Relaxed structures: BaCu2O2

In BaCu2O2, one O atom in 12 was replaced by P, S or Se. All runs used one cell of 30 atoms, in which the atoms and the lattice relaxed.

P substituting for O in BaCu2O2 (I41/amd), 1 in 12, spin-polarized, relaxed in r2SCAN:
30
Lattice="2.8532 2.9038 -5.1149 2.8532 2.9038 5.1149 11.5163 -5.9096 0" pbc="T T T"
O 8.611 -0.051 -4.999
O 2.853 2.904 -2.895
Ba 11.472 -2.757 -2.56
Ba 5.751 2.655 -2.56
O 5.797 -0.133 -2.472
O 11.426 0.031 -2.472
Cu 7.22 -0.095 -1.325
Cu 10.003 -0.007 -1.325
Cu 4.491 -0.123 -1.194
Cu 12.732 0.021 -1.194
Ba 2.853 2.904 -0.29
O 8.611 -0.051 -0.145
Ba 8.629 -2.883 -0.031
O 3.159 -0.116 0.032
O 14.064 0.014 0.032
Ba 8.593 2.781 -0.031
O 11.534 -2.901 0.123
O 5.689 2.799 0.123
Cu 11.552 -4.436 1.127
Cu 5.671 4.334 1.127
Cu 5.765 -1.517 1.26
Cu 11.522 -1.466 1.267
Cu 5.701 1.364 1.267
Cu 11.458 1.415 1.26
O 5.763 -0.081 2.408
O 11.46 -0.021 2.408
Ba 8.611 -0.051 2.532
P 2.853 2.904 2.82
Cu 12.728 -2.92 4.132
Cu 4.495 2.818 4.132

P substituting for O in BaCu2O2 (I41/amd), 1 in 12, spin-polarized, relaxed in PBEsol (doubtful: it relaxed to a cell whose proportions differ from the given one's by over 8%):
30
Lattice="2.816 2.8742 -5.0785 2.816 2.8742 5.0785 11.3607 -5.8439 0" pbc="T T T"
O 8.496 -0.048 -4.984
O 2.816 2.874 -2.87
Ba 11.335 -2.729 -2.535
O 5.705 -0.135 -2.473
O 11.288 0.039 -2.473
Ba 5.658 2.634 -2.535
Cu 7.123 -0.094 -1.329
Cu 9.869 -0.002 -1.329
Cu 4.427 -0.122 -1.176
Cu 12.566 0.026 -1.176
Ba 2.816 2.874 -0.291
O 8.496 -0.048 -0.135
Ba 8.518 -2.855 -0.035
Ba 8.474 2.759 -0.035
O 11.387 -2.86 0.105
O 3.116 -0.102 0.062
O 13.876 0.006 0.062
O 5.606 2.764 0.105
Cu 11.412 -4.406 1.08
Cu 5.581 4.31 1.08
Cu 5.683 -1.502 1.251
Cu 11.386 -1.444 1.26
Cu 5.607 1.348 1.26
Cu 11.31 1.406 1.251
O 5.681 -0.082 2.408
O 11.312 -0.014 2.408
Ba 8.496 -0.048 2.508
P 2.816 2.874 2.762
Cu 12.6 -2.888 4.156
Cu 4.393 2.793 4.156

P substituting for O in BaCu2O2 (I41/amd), 1 in 12, spin-polarized, relaxed in HSE06:
30
Lattice="2.8703 2.9081 -5.1183 2.8703 2.9081 5.1183 11.6226 -5.9548 0" pbc="T T T"
O 8.682 -0.069 -4.999
O 2.87 2.908 -2.878
Ba 11.535 -2.793 -2.571
Ba 5.828 2.654 -2.571
O 5.852 -0.123 -2.469
O 11.511 -0.016 -2.469
Cu 7.275 -0.103 -1.307
Cu 10.088 -0.035 -1.307
Cu 4.511 -0.141 -1.215
Cu 12.853 0.002 -1.215
Ba 2.87 2.908 -0.318
O 8.682 -0.069 -0.129
Ba 8.695 -2.904 -0.02
O 3.172 -0.183 0.019
O 14.191 0.045 0.019
Ba 8.668 2.765 -0.02
O 11.641 -2.942 0.113
O 5.722 2.804 0.113
Cu 11.661 -4.46 1.161
Cu 5.702 4.321 1.161
Cu 5.822 -1.53 1.267
Cu 11.615 -1.511 1.28
Cu 5.748 1.372 1.28
Cu 11.541 1.392 1.267
O 5.823 -0.088 2.422
O 11.541 -0.051 2.422
Ba 8.682 -0.069 2.547
P 2.87 2.908 2.798
Cu 12.82 -2.93 4.09
Cu 4.543 2.792 4.09

S substituting for O in BaCu2O2 (I41/amd), 1 in 12, relaxed in r2SCAN:
30
Lattice="2.8673 2.9018 -5.1013 2.8673 2.9018 5.1013 11.5206 -5.8546 0" pbc="T T T"
O 8.628 -0.026 -4.982
O 2.867 2.902 -2.832
Ba 11.479 -2.737 -2.553
Ba 5.777 2.685 -2.553
O 5.804 -0.117 -2.465
O 11.452 0.066 -2.465
Cu 7.228 -0.072 -1.32
Cu 10.027 0.021 -1.32
Cu 4.473 -0.086 -1.211
Cu 12.782 0.035 -1.211
Ba 2.867 2.902 -0.243
O 8.628 -0.026 -0.147
Ba 8.628 -2.865 -0.032
O 3.137 -0.045 0.016
O 14.119 -0.006 0.016
Ba 8.627 2.813 -0.032
O 11.528 -2.892 0.121
O 5.727 2.841 0.121
Cu 11.534 -4.397 1.161
Cu 5.721 4.346 1.161
Cu 5.77 -1.486 1.257
Cu 11.516 -1.449 1.255
Cu 5.739 1.398 1.255
Cu 11.485 1.435 1.257
O 5.772 -0.045 2.397
O 11.483 -0.006 2.397
Ba 8.628 -0.026 2.524
S 2.867 2.902 2.787
Cu 12.752 -2.905 4.095
Cu 4.503 2.854 4.095

S substituting for O in BaCu2O2 (I41/amd), 1 in 12, relaxed in PBEsol (doubtful: it relaxed to a cell whose proportions differ from the given one's by over 8%):
30
Lattice="2.8312 2.8719 -5.0657 2.8312 2.8719 5.0657 11.3712 -5.7901 0" pbc="T T T"
O 8.517 -0.023 -4.969
O 2.831 2.872 -2.801
Ba 11.342 -2.706 -2.532
O 5.715 -0.118 -2.469
O 11.319 0.072 -2.469
Ba 5.692 2.659 -2.532
Cu 7.133 -0.07 -1.322
Cu 9.901 0.024 -1.322
Cu 4.407 -0.082 -1.199
Cu 12.627 0.036 -1.199
Ba 2.831 2.872 -0.241
O 8.517 -0.023 -0.14
Ba 8.517 -2.834 -0.038
O 3.093 -0.028 0.043
O 13.941 -0.018 0.043
Ba 8.517 2.787 -0.038
O 11.38 -2.858 0.098
O 5.654 2.812 0.098
Cu 11.39 -4.366 1.123
Cu 5.643 4.32 1.123
Cu 5.692 -1.47 1.245
Cu 11.376 -1.426 1.235
Cu 5.658 1.38 1.235
Cu 11.342 1.423 1.245
O 5.693 -0.042 2.391
O 11.34 -0.005 2.391
Ba 8.517 -0.023 2.499
S 2.831 2.872 2.745
Cu 12.648 -2.876 4.144
Cu 4.386 2.829 4.144

S substituting for O in BaCu2O2 (I41/amd), 1 in 12, relaxed in HSE06:
30
Lattice="2.8892 2.9119 -5.1018 2.8892 2.9119 5.1018 11.6145 -5.8809 0" pbc="T T T"
O 8.696 -0.029 -4.978
O 2.889 2.912 -2.822
Ba 11.549 -2.761 -2.562
Ba 5.844 2.704 -2.562
O 5.856 -0.109 -2.462
O 11.537 0.051 -2.462
Cu 7.286 -0.07 -1.309
Cu 10.107 0.013 -1.309
Cu 4.499 -0.091 -1.226
Cu 12.894 0.033 -1.226
Ba 2.889 2.912 -0.261
O 8.696 -0.029 -0.136
Ba 8.694 -2.875 -0.022
O 3.15 -0.076 0.002
O 14.243 0.019 0.002
Ba 8.699 2.818 -0.022
O 11.621 -2.904 0.118
O 5.772 2.847 0.118
Cu 11.632 -4.402 1.185
Cu 5.761 4.345 1.185
Cu 5.822 -1.495 1.269
Cu 11.607 -1.466 1.273
Cu 5.786 1.408 1.273
Cu 11.571 1.438 1.269
O 5.827 -0.048 2.416
O 11.566 -0.01 2.416
Ba 8.696 -0.029 2.537
S 2.889 2.912 2.757
Cu 12.837 -2.913 4.046
Cu 4.556 2.856 4.046

Se substituting for O in BaCu2O2 (I41/amd), 1 in 12, relaxed in r2SCAN:
30
Lattice="2.8347 2.8944 -5.1585 2.8347 2.8944 5.1585 11.4295 -5.8799 0" pbc="T T T"
O 8.549 -0.045 -5.066
O 2.835 2.894 -2.891
Ba 11.354 -2.703 -2.606
Ba 5.744 2.612 -2.606
O 5.711 -0.156 -2.49
O 11.388 0.065 -2.49
Cu 7.137 -0.104 -1.338
Cu 9.962 0.013 -1.338
Cu 4.38 -0.115 -1.229
Cu 12.719 0.024 -1.229
Cu 1.348 -0.053 -0.638
Cu 15.751 -0.038 -0.638
Ba 2.835 2.894 -0.337
O 8.549 -0.045 -0.18
Ba 8.561 -2.886 -0.063
Ba 8.538 2.795 -0.063
O 3.072 -0.076 0.03
O 14.026 -0.015 0.03
O 11.421 -2.914 0.101
O 5.678 2.823 0.101
Cu 11.453 -4.434 1.132
Cu 5.646 4.343 1.132
Cu 5.726 -1.499 1.232
Cu 11.42 -1.463 1.232
Cu 5.679 1.372 1.232
Cu 11.373 1.408 1.232
O 5.721 -0.067 2.388
O 11.377 -0.024 2.388
Ba 8.549 -0.045 2.514
Se 2.835 2.894 2.722

Se substituting for O in BaCu2O2 (I41/amd), 1 in 12, relaxed in PBEsol (doubtful: it relaxed to a cell whose proportions differ from the given one's by over 8%):
30
Lattice="2.8031 2.8673 -5.1163 2.8031 2.8673 5.1163 11.2926 -5.8155 0" pbc="T T T"
O 8.449 -0.04 -5.052
O 2.803 2.867 -2.842
Ba 11.232 -2.672 -2.585
Ba 5.666 2.591 -2.585
O 5.641 -0.153 -2.497
O 11.258 0.072 -2.497
Cu 7.054 -0.1 -1.337
Cu 9.844 0.019 -1.337
Cu 4.329 -0.109 -1.225
Cu 12.569 0.028 -1.225
Cu 1.303 -0.046 -0.601
Cu 15.596 -0.035 -0.601
Ba 2.803 2.867 -0.324
O 8.449 -0.04 -0.167
Ba 8.463 -2.857 -0.069
Ba 8.436 2.777 -0.069
O 3.036 -0.062 0.039
O 13.863 -0.019 0.039
O 11.29 -2.877 0.089
O 5.609 2.796 0.089
Cu 11.328 -4.372 1.144
Cu 5.571 4.291 1.144
Cu 5.654 -1.483 1.214
Cu 11.298 -1.434 1.216
Cu 5.6 1.353 1.216
Cu 11.245 1.402 1.214
O 5.647 -0.068 2.38
O 11.252 -0.013 2.38
Ba 8.449 -0.04 2.487
Se 2.803 2.867 2.686
